Crystal record: Ni4Cd3Si3 (Pm)

The starting structure is that of Ni2Ga3 (P-3m1), with Ga replaced by equal parts of Cd and Si in one ordered arrangement.

How was it computed?
VASP relaxed the cell in PBEsol, with PBE PAW potentials (Si, Ni, Cd), a 450 eV cutoff, Gaussian smearing of 0.1 eV. A copy was also relaxed with the machine-learned potential SevenNet-l3i5.

Computing times, on virtual CPUs of a shared server
Method | k-points | One run
PBEsol (VASP) | 6×8×5 | 3.7 min on 2 CPUs
SevenNet-l3i5 | n/a | under 1 s on 1 CPU
One run is the wall time to compute the 10-atom cell from scratch, at fixed geometry with those k-points, plus any analysis of its bands, orbitals and charges, which differs between methods.

The density of states is a broadened average over interpolated bands, and can be 20% or more from the value at the Fermi level itself. The properties listed below are for a state with no moment on Ni. The k-mesh alone can make changes of about 3% in the density of states, so its trend here is hardly resolved.

Where are the atoms?
{"space_group": "Pm (No. 6)", "abc_angstrom": [5.468, 3.885, 6.817], "angles": [90, 90.22, 90], "sites": [["Si", "1a", 0.9921, 0, 0.0053], ["Si", "1a", 0.6849, 0, 0.6661], ["Si", "1b", 0.0012, 0.5, 0.4953], ["Ni", "1b", 0.1088, 0.5, 0.1624], ["Ni", "1a", 0.8763, 0, 0.3458], ["Ni", "1a", 0.0982, 0, 0.6738], ["Ni", "1b", 0.8683, 0.5, 0.8204], ["Cd", "1b", 0.6268, 0.5, 0.1614], ["Cd", "1a", 0.3687, 0, 0.3572], ["Cd", "1b", 0.3744, 0.5, 0.8124]]}

What does the calculation predict?
Property | PBEsol | SevenNet-l3i5
Formation energy (eV/atom) | −0.276 | −0.277
Volume per atom (Å³) | 14.48 | 15.12
Bulk modulus (GPa) | n/a | 100
Density of states at E_F (states/eV per atom) | 0.28 | n/a

It has no band gap in PBEsol, and the states at the Fermi level are mainly Ni d.

What is known of its stability?
At 0 K, SevenNet-l3i5 finds no imaginary vibration in a supercell of 80 atoms.